Relaxed structures: CuPt

Films of CuPt with (110) faces were cut to different thicknesses. Each has the bulk's composition, and bare surfaces. Indices refer to the conventional cell of the ordered crystal (P4/mmm). On the cubic axes of the simpler crystal in which Cu and Pt aren't told apart, (110) is of the type {100}. The in-plane lattice was held at the bulk's, and all atoms relaxed.

The (110) surface of CuPt (P4/mmm), 3.9 Å film, relaxed in PBE (GPAW):
4
Lattice="3.6323 0 0 0 3.9173 0 0 0 14.9522" pbc="T T F"
Cu 1.816 0 6.477
Pt 0 1.959 6.562
Pt 0 0 8.39
Cu 1.816 1.959 8.475

The (110) surface of CuPt (P4/mmm), 5.9 Å film, relaxed in PBE (GPAW):
6
Lattice="3.6323 0 0 0 3.9173 0 0 0 16.9045" pbc="T T F"
Cu 1.816 0 6.508
Pt 0 1.959 6.554
Pt 0 0 8.452
Cu 1.816 1.959 8.452
Cu 1.816 0 10.396
Pt 0 1.959 10.35

The (110) surface of CuPt (P4/mmm), 7.8 Å film, relaxed in PBE (GPAW):
8
Lattice="3.6323 0 0 0 3.9173 0 0 0 18.8567" pbc="T T F"
Cu 1.816 0 6.522
Pt 0 1.959 6.547
Cu 1.816 1.959 8.443
Pt 0 0 8.46
Cu 1.816 0 10.413
Pt 0 1.959 10.397
Pt 0 0 12.309
Cu 1.816 1.959 12.335

The (110) surface of CuPt (P4/mmm), 9.8 Å film, relaxed in PBE (GPAW):
10
Lattice="3.6323 0 0 0 3.9173 0 0 0 20.8089" pbc="T T F"
Cu 1.816 0 6.528
Pt 0 1.959 6.53
Cu 1.816 1.959 8.44
Pt 0 0 8.466
Cu 1.816 0 10.404
Pt 0 1.959 10.404
Pt 0 0 12.342
Cu 1.816 1.959 12.369
Cu 1.816 0 14.281
Pt 0 1.959 14.278
